Relaxed structures: WMoO6

In WMoO6, every O atom was replaced by S or Se. Each began in the structure of WMoO6, and the atoms and the lattice relaxed within its symmetry.

WMoS6 (P4mm), unstable to distortion according to a learned potential, relaxed in r2SCAN (VASP):
{"group": "P4mm", "cell": {"a": 6.331, "c": 5.998}, "sites": [["Mo", "1a", 0, 0, 0.0993], ["S", "1a", 0, 0, 0.4494], ["S", "1b", 0.5, 0.5, 0.547], ["S", "4d", 0.2511, 0.2511, 0.0012], ["W", "1b", 0.5, 0.5, 0.8996]]}

WMoSe6 (P4mm), unstable to distortion according to a learned potential, relaxed in r2SCAN (VASP):
{"group": "P4mm", "cell": {"a": 6.653, "c": 6.296}, "sites": [["Mo", "1a", 0, 0, 0.1026], ["Se", "1a", 0, 0, 0.4581], ["Se", "1b", 0.5, 0.5, 0.5398], ["Se", "4d", 0.2512, 0.2512, 0.0007], ["W", "1b", 0.5, 0.5, 0.8968]]}
